Tetragonal Ag4In3 from first principles

Ag4In3 was modelled from Ag4Al3 (I4mm) by replacing Al by In.

How was it computed?
r2SCAN: meta-GGA DFT (VASP), gave the structure
PBEsol: plane-wave DFT (VASP), relaxed for itself
MACE-MPA-0: machine-learned potential, relaxed for itself
BEEF-vdW: plane-wave DFT (VASP), relaxed for itself

Computing times, on virtual CPUs of a shared Intel Xeon server
Method | k-points | One run
r2SCAN (VASP) | 12×12×12 | 4.7 min on 4 CPUs
PBEsol (VASP) | 12×12×12 | 2.6 min on 2 CPUs
BEEF-vdW (VASP) | 12×12×12 | 4.6 min on 2 CPUs
MACE-MPA-0 | n/a | under 1 s on 1 CPU
One run is the wall time to compute the 7-atom cell from scratch, at fixed geometry with those k-points, plus any analysis of its bands, orbitals and charges, which differs between methods.

A machine-learned potential finds that this structure, once disturbed, distorts and gains at least 21 meV per atom. BEEF-vdW is a GGA with nonlocal correlation for dispersion forces, fitted with surface chemistry in mind. The density of states is a broadened average over interpolated bands, and can be 20% or more from the value at the Fermi level itself.

Where are the atoms?
{"space_group": "I4mm (No. 107)", "abc_angstrom": [3.187, 3.187, 28.074], "angles": [90, 90, 90], "sites": [["In", "2a", 0, 0, 0.5662], ["In", "2a", 0, 0, 0.4223], ["In", "2a", 0, 0, 0.1582], ["Ag", "2a", 0, 0, 0.9924], ["Ag", "2a", 0, 0, 0.8527], ["Ag", "2a", 0, 0, 0.729], ["Ag", "2a", 0, 0, 0.291]]}

What does the calculation predict?
Property | Method and value
Formation energy (eV/atom) | r2SCAN gives 0.016, PBEsol gives 0.010, MACE-MPA-0 gives 0.007, BEEF-vdW gives 0.023
Volume per atom (Å³) | r2SCAN gives 20.37, PBEsol gives 19.71, MACE-MPA-0 gives 21.07, BEEF-vdW gives 22.12
Density of states at E_F (states/eV per atom) | r2SCAN gives 0.34, PBEsol gives 0.35, BEEF-vdW gives 0.37

It has no band gap in r2SCAN.

What is known of its stability?
At 0 K, MACE-MPA-0 finds almost no stiffness against one strain.